Relaxed structures: SrPdBi2O6

In SrPdBi2O6, one Pd atom in 4 was replaced by Cu, Ag or Pt. All runs used one cell of 40 atoms, in which the atoms and the lattice relaxed.

SrPdBi2O6 (R3), relaxed in vdW-DF3-opt2 (Quantum ESPRESSO):
{"group": "R3", "cell": {"a": 5.919, "c": 14.868}, "sites": [["Bi", "3a", 0, 0, 0.2692], ["Bi", "3a", 0, 0, 0.7785], ["O", "9b", 0.0018, 0.3905, 0.2159], ["O", "9b", 0.081, 0.6796, 0.06], ["Pd", "3a", 0, 0, 0.4795], ["Sr", "3a", 0, 0, 0.9996]]}

SrPdBi2O6 (R3), relaxed in r2SCAN+D3(BJ)-ATM (our DFT code):
{"group": "R3", "cell": {"a": 5.904, "c": 14.721}, "sites": [["Bi", "3a", 0, 0, 0.2703], ["Bi", "3a", 0, 0, 0.7797], ["O", "9b", 0.0002, 0.3931, 0.215], ["O", "9b", 0.0854, 0.6814, 0.0598], ["Pd", "3a", 0, 0, 0.479], ["Sr", "3a", 0, 0, 0.0011]]}

SrPdBi2O6 (R3), relaxed in HISS (our DFT code):
{"group": "R3", "cell": {"a": 5.894, "c": 14.707}, "sites": [["Bi", "3a", 0, 0, 0.2151], ["Bi", "3a", 0, 0, 0.7256], ["O", "9b", 0.0032, 0.4027, 0.7874], ["O", "9b", 0.0242, 0.7637, 0.6076], ["Pd", "3a", 0, 0, 0.5225], ["Sr", "3a", 0, 0, 0.9976]]}

Cu substituting for Pd in SrPdBi2O6 (R3), 1 in 4, spin-polarized, relaxed in r2SCAN (our DFT code) (doubtful: the cells may differ in a second way, such as a distortion that only some of them made, so their differences needn't come from the stated change):
{"group": "R3", "cell": {"a": 11.766, "c": 14.94}, "sites": [["Bi", "3a", 0, 0, 0.2692], ["Bi", "3a", 0, 0, 0.7925], ["Bi", "9b", 0.1569, 0.8093, 0.1056], ["Bi", "9b", 0.164, 0.824, 0.5946], ["Cu", "3a", 0, 0, 0.4688], ["O", "9b", 0.0093, 0.3585, 0.5431], ["O", "9b", 0.0231, 0.8637, 0.8971], ["O", "9b", 0.0417, 0.1837, 0.7295], ["O", "9b", 0.0422, 0.6815, 0.4205], ["O", "9b", 0.1258, 0.6713, 0.8871], ["O", "9b", 0.1326, 0.0077, 0.3771], ["O", "9b", 0.1687, 0.1205, 0.5358], ["O", "9b", 0.1893, 0.4415, 0.723], ["Pd", "9b", 0.0191, 0.5225, 0.4828], ["Sr", "3a", 0, 0, 0.0245], ["Sr", "9b", 0.1504, 0.3399, 0.3249]]}

Cu substituting for Pd in SrPdBi2O6 (R3), 1 in 4, spin-polarized, relaxed in PBEsol (our DFT code):
{"group": "R3", "cell": {"a": 11.689, "c": 14.849}, "sites": [["Bi", "3a", 0, 0, 0.2699], ["Bi", "3a", 0, 0, 0.7909], ["Bi", "9b", 0.1578, 0.8243, 0.6008], ["Bi", "9b", 0.163, 0.8209, 0.1088], ["Cu", "3a", 0, 0, 0.4738], ["O", "9b", 0.0099, 0.7031, 0.7391], ["O", "9b", 0.016, 0.3385, 0.8759], ["O", "9b", 0.0288, 0.8629, 0.8933], ["O", "9b", 0.0367, 0.1893, 0.7281], ["O", "9b", 0.134, 0.0095, 0.383], ["O", "9b", 0.1355, 0.6753, 0.8852], ["O", "9b", 0.1713, 0.1345, 0.5408], ["O", "9b", 0.1774, 0.4495, 0.7244], ["Pd", "9b", 0.0119, 0.5106, 0.4811], ["Sr", "3a", 0, 0, 0.0166], ["Sr", "9b", 0.0001, 0.4868, 0.995]]}

Cu substituting for Pd in SrPdBi2O6 (R3), 1 in 4, spin-polarized, relaxed in r2SCAN+D3(BJ)-ATM (our DFT code) (doubtful: the cells may differ in a second way, such as a distortion that only some of them made, so their differences needn't come from the stated change):
{"group": "R3", "cell": {"a": 11.706, "c": 14.879}, "sites": [["Bi", "3a", 0, 0, 0.2688], ["Bi", "3a", 0, 0, 0.7931], ["Bi", "9b", 0.159, 0.8121, 0.1058], ["Bi", "9b", 0.1609, 0.8231, 0.5917], ["Cu", "3a", 0, 0, 0.4698], ["O", "9b", 0.0073, 0.3542, 0.5386], ["O", "9b", 0.0258, 0.8648, 0.8982], ["O", "9b", 0.0445, 0.1832, 0.7278], ["O", "9b", 0.0446, 0.686, 0.4252], ["O", "9b", 0.1278, 0.6722, 0.8884], ["O", "9b", 0.1327, 0.0071, 0.3782], ["O", "9b", 0.1687, 0.1188, 0.5371], ["O", "9b", 0.1902, 0.4408, 0.7212], ["Pd", "9b", 0.0187, 0.5222, 0.4824], ["Sr", "3a", 0, 0, 0.0247], ["Sr", "9b", 0.15, 0.3407, 0.3259]]}

Ag substituting for Pd in SrPdBi2O6 (R3), 1 in 4, relaxed in r2SCAN (our DFT code) (doubtful: the cells may differ in a second way, such as a distortion that only some of them made, so their differences needn't come from the stated change):
{"group": "R3", "cell": {"a": 11.837, "c": 15.184}, "sites": [["Ag", "3a", 0, 0, 0.5069], ["Bi", "3a", 0, 0, 0.282], ["Bi", "3a", 0, 0, 0.8274], ["Bi", "9b", 0.0047, 0.5415, 0.268], ["Bi", "9b", 0.006, 0.5068, 0.7754], ["O", "9b", 0.0026, 0.307, 0.1954], ["O", "9b", 0.0185, 0.7081, 0.728], ["O", "9b", 0.0292, 0.1667, 0.7531], ["O", "9b", 0.0523, 0.8261, 0.9084], ["O", "9b", 0.1473, 0.4331, 0.707], ["O", "9b", 0.1557, 0.1433, 0.1794], ["O", "9b", 0.1627, 0.0443, 0.3684], ["O", "9b", 0.1718, 0.7249, 0.2178], ["Pd", "9b", 0.1651, 0.3365, 0.8078], ["Sr", "3a", 0, 0, 0.0513], ["Sr", "9b", 0.1292, 0.3405, 0.3415]]}

Ag substituting for Pd in SrPdBi2O6 (R3), 1 in 4, relaxed in PBEsol (our DFT code):
{"group": "R3", "cell": {"a": 11.734, "c": 15.295}, "sites": [["Ag", "3a", 0, 0, 0.5046], ["Bi", "3a", 0, 0, 0.2823], ["Bi", "3a", 0, 0, 0.825], ["Bi", "9b", 0.0045, 0.5047, 0.779], ["Bi", "9b", 0.0057, 0.5347, 0.2687], ["O", "9b", 0.0173, 0.6455, 0.3946], ["O", "9b", 0.0221, 0.3547, 0.8637], ["O", "9b", 0.0316, 0.1695, 0.7478], ["O", "9b", 0.0451, 0.8274, 0.9014], ["O", "9b", 0.1466, 0.4369, 0.7094], ["O", "9b", 0.1574, 0.1443, 0.1809], ["O", "9b", 0.1641, 0.0443, 0.3694], ["O", "9b", 0.1738, 0.7215, 0.2201], ["Pd", "9b", 0.1654, 0.3356, 0.8068], ["Sr", "3a", 0, 0, 0.0537], ["Sr", "9b", 0.1341, 0.3393, 0.3423]]}

Ag substituting for Pd in SrPdBi2O6 (R3), 1 in 4, relaxed in r2SCAN+D3(BJ)-ATM (our DFT code) (doubtful: the cells may differ in a second way, such as a distortion that only some of them made, so their differences needn't come from the stated change):
{"group": "R3", "cell": {"a": 11.815, "c": 15.041}, "sites": [["Ag", "3a", 0, 0, 0.5091], ["Bi", "3a", 0, 0, 0.2812], ["Bi", "3a", 0, 0, 0.8272], ["Bi", "9b", 0.005, 0.5408, 0.2672], ["Bi", "9b", 0.0062, 0.5074, 0.774], ["O", "9b", 0.003, 0.3087, 0.1954], ["O", "9b", 0.0178, 0.7085, 0.7287], ["O", "9b", 0.0298, 0.1669, 0.7523], ["O", "9b", 0.053, 0.8274, 0.9102], ["O", "9b", 0.1479, 0.4329, 0.7066], ["O", "9b", 0.1552, 0.1427, 0.1802], ["O", "9b", 0.1623, 0.0445, 0.3675], ["O", "9b", 0.1724, 0.7253, 0.2177], ["Pd", "9b", 0.1646, 0.336, 0.8085], ["Sr", "3a", 0, 0, 0.05], ["Sr", "9b", 0.1297, 0.3397, 0.342]]}

Pt substituting for Pd in SrPdBi2O6 (R3), 1 in 4, relaxed in r2SCAN (our DFT code) (doubtful: the cells may differ in a second way, such as a distortion that only some of them made, so their differences needn't come from the stated change):
{"group": "R3", "cell": {"a": 11.847, "c": 14.976}, "sites": [["Bi", "3a", 0, 0, 0.2772], ["Bi", "3a", 0, 0, 0.7699], ["Bi", "9b", 0.0118, 0.4946, 0.2671], ["Bi", "9b", 0.0153, 0.5102, 0.7835], ["O", "9b", 0.0046, 0.1295, 0.3973], ["O", "9b", 0.012, 0.3027, 0.2183], ["O", "9b", 0.0287, 0.2296, 0.7201], ["O", "9b", 0.0395, 0.8745, 0.8624], ["O", "9b", 0.0575, 0.7188, 0.7198], ["O", "9b", 0.1366, 0.6738, 0.8833], ["O", "9b", 0.15, 0.141, 0.5622], ["O", "9b", 0.1753, 0.0213, 0.0724], ["Pd", "9b", 0.1612, 0.3404, 0.8089], ["Pt", "3a", 0, 0, 0.4847], ["Sr", "3a", 0, 0, 0.9847], ["Sr", "9b", 0.0069, 0.518, 0.0051]]}

Pt substituting for Pd in SrPdBi2O6 (R3), 1 in 4, relaxed in PBEsol (our DFT code):
{"group": "R3", "cell": {"a": 11.74, "c": 14.883}, "sites": [["Bi", "3a", 0, 0, 0.2709], ["Bi", "3a", 0, 0, 0.7778], ["Bi", "9b", 0.0016, 0.4995, 0.2698], ["Bi", "9b", 0.0024, 0.5002, 0.7801], ["O", "9b", 0.005, 0.629, 0.3919], ["O", "9b", 0.0101, 0.1344, 0.3963], ["O", "9b", 0.0299, 0.8613, 0.879], ["O", "9b", 0.0316, 0.3644, 0.8822], ["O", "9b", 0.0333, 0.2103, 0.7267], ["O", "9b", 0.1398, 0.6688, 0.8811], ["O", "9b", 0.1633, 0.1364, 0.5518], ["O", "9b", 0.1734, 0.4686, 0.7277], ["Pd", "9b", 0.1664, 0.3347, 0.8113], ["Pt", "3a", 0, 0, 0.4812], ["Sr", "3a", 0, 0, 0.9961], ["Sr", "9b", 0.0007, 0.5024, 0.9993]]}

Pt substituting for Pd in SrPdBi2O6 (R3), 1 in 4, relaxed in vdW-DF3-opt2 (Quantum ESPRESSO):
{"group": "R3", "cell": {"a": 11.839, "c": 14.884}, "sites": [["Bi", "3a", 0, 0, 0.2704], ["Bi", "3a", 0, 0, 0.7757], ["Bi", "9b", 0.002, 0.4994, 0.2684], ["Bi", "9b", 0.0023, 0.4999, 0.779], ["O", "9b", 0.0005, 0.3028, 0.2166], ["O", "9b", 0.0027, 0.628, 0.3908], ["O", "9b", 0.0099, 0.1347, 0.397], ["O", "9b", 0.0279, 0.8603, 0.8789], ["O", "9b", 0.0334, 0.2096, 0.726], ["O", "9b", 0.1405, 0.6678, 0.8819], ["O", "9b", 0.1633, 0.137, 0.5532], ["O", "9b", 0.1719, 0.4691, 0.7272], ["Pd", "9b", 0.1666, 0.335, 0.8119], ["Pt", "3a", 0, 0, 0.4825], ["Sr", "3a", 0, 0, 0.9961], ["Sr", "9b", 0.0008, 0.5029, 0.0003]]}

Pt substituting for Pd in SrPdBi2O6 (R3), 1 in 4, relaxed in r2SCAN+D3(BJ)-ATM (our DFT code) (doubtful: the cells may differ in a second way, such as a distortion that only some of them made, so their differences needn't come from the stated change):
{"group": "R3", "cell": {"a": 11.814, "c": 14.875}, "sites": [["Bi", "3a", 0, 0, 0.2753], ["Bi", "3a", 0, 0, 0.7693], ["Bi", "9b", 0.0103, 0.4949, 0.2669], ["Bi", "9b", 0.0134, 0.5086, 0.7827], ["O", "9b", 0.0046, 0.1299, 0.3973], ["O", "9b", 0.0104, 0.302, 0.2186], ["O", "9b", 0.0294, 0.2274, 0.7207], ["O", "9b", 0.0376, 0.8724, 0.8638], ["O", "9b", 0.0559, 0.7173, 0.72], ["O", "9b", 0.1371, 0.6733, 0.8837], ["O", "9b", 0.1517, 0.1409, 0.5618], ["O", "9b", 0.1775, 0.0226, 0.0711], ["Pd", "9b", 0.1619, 0.34, 0.8095], ["Pt", "3a", 0, 0, 0.4848], ["Sr", "3a", 0, 0, 0.9853], ["Sr", "9b", 0.0065, 0.5167, 0.0051]]}

Pt substituting for Pd in SrPdBi2O6 (R3), 1 in 4, relaxed in HISS (our DFT code) (doubtful: the cells may differ in a second way, such as a distortion that only some of them made, so their differences needn't come from the stated change):
{"group": "R3", "cell": {"a": 11.789, "c": 14.974}, "sites": [["Bi", "3a", 0, 0, 0.2838], ["Bi", "3a", 0, 0, 0.7727], ["Bi", "9b", 0.0151, 0.4928, 0.2673], ["Bi", "9b", 0.0212, 0.5155, 0.7852], ["O", "9b", 0.0059, 0.1281, 0.3971], ["O", "9b", 0.0181, 0.3049, 0.216], ["O", "9b", 0.0264, 0.239, 0.7186], ["O", "9b", 0.0506, 0.8851, 0.8594], ["O", "9b", 0.0626, 0.7278, 0.72], ["O", "9b", 0.1334, 0.6762, 0.8814], ["O", "9b", 0.1441, 0.1427, 0.5629], ["O", "9b", 0.17, 0.0195, 0.077], ["Pd", "9b", 0.1579, 0.3415, 0.8074], ["Pt", "3a", 0, 0, 0.485], ["Sr", "3a", 0, 0, 0.984], ["Sr", "9b", 0.0077, 0.5219, 0.0051]]}
